Relaxed structures: Sb2SeTe2

Biaxial strain was applied to Sb2SeTe2 in the (0001) plane. Positive strain is tensile. The atoms and the rest of the lattice relaxed, so that the only stress is the imposed one.

Sb2SeTe2 (R-3m), +3% biaxial strain in the (0001) plane, relaxed in PBE+D3(BJ) (VASP):
{"group": "R-3m", "cell": {"a": 4.314, "c": 28.343}, "sites": [["Sb", "6c", 0, 0, 0.1063], ["Se", "3b", 0, 0, 0.5], ["Te", "6c", 0, 0, 0.2869]]}

Sb2SeTe2 (R-3m), +3% biaxial strain in the (0001) plane, other dimensions held, relaxed in PBE+D3(BJ) (VASP) (doubtful):
{"group": "R-3m", "cell": {"a": 4.314, "c": 29.305}, "sites": [["Sb", "6c", 0, 0, 0.1074], ["Se", "3b", 0, 0, 0.5], ["Te", "6c", 0, 0, 0.2843]]}
